Magnetic moments of DyNiAl4 (Cmcm)

The starting structure is Materials Project mp-31180.

VASP relaxed the atoms and the lattice in PBE, with PBE PAW potentials (Al, Ni_pv, Dy_3), a 520 eV cutoff, Gaussian smearing of 0.1 eV and 7×4×7 k-points along the computed cell's own vectors. The spins are collinear and spin–orbit coupling is left out, so no moment has an orbital part. An atom's moment is the part within a sphere round it, so the atoms' moments needn't add up to the cell's.

Computing times, on virtual CPUs of a shared server
Method | k-points | Work | Runs | Total CPU time
PBE (VASP) | 7×4×7 | 1 cell of 12 atoms, relaxed | 7 | 5.8 h
A total includes any relaxation, mostly from another method's geometry, and further runs for band edges, spin states, other properties or references, whose cells and meshes can differ.

The 4f electrons of Dy are frozen in the core, as in Dy³⁺, so no computed moment includes theirs. By Hund's rules the free ion has 10 μB, from spin and orbit together, and a crystal's field can lower that. The PBE formation energy is against the pure elements, each relaxed by the same method, and has no fitted corrections. In a test on known compounds, such values lay typically 0.05 eV per atom from measured enthalpies, and over 0.18 in one case of ten. It doesn't show whether the crystal is stable against other compounds.

The crystal is orthorhombic, Cmcm (No. 63), with a = 4.061 Å, b = 15.383 Å, c = 6.629 Å. These and the sites are of the conventional cell, and the computed one has 12 atoms.

Element | Site | Position | Spin moment in PBE, without the 4f electrons of Dy (μB)
Al | 4b | 0, 1/2, 0 | 0.00
Al | 4c | 0, 0.0758, 3/4 | 0.00
Al | 8f | 0, 0.3114, 0.0532 | 0.00
Ni | 4c | 0, 0.2266, 3/4 | 0.00
Dy | 4c | 0, 0.1180, 1/4 | 0.00

Property | Method and value
Net spin moment of the 12-atom cell, without the 4f electrons of Dy | PBE gives 0.00 μB
Formation energy | PBE gives −0.552 eV/atom
Volume | PBE gives 17.25 Å³ per atom

In PBE the state given has no atom with a moment of 0.1 μB or more, and no gap or one of under 0.1 eV. Its spins started with sizes of 1.5 μB on Ni. The crystal was first relaxed from a start with parallel spins, and two other patterns of signs were then tried at that geometry. Both ended with much the same moments as the first. An order that wasn't tried may lie lower. The relaxation kept the symmetry of the atoms and their starting spins. Any distortions of under 0.02 Å were then averaged out.

The measured lattice constant a is 4.0421 Å at 2 K (White et al., 2018), while PBE gives 4.061 Å. The measured lattice constant c is 6.5893 Å at 2 K (White et al., 2018), while PBE gives 6.629 Å. The measured lattice constant b is 15.323 Å at 2 K (White et al., 2018), while PBE gives 15.383 Å.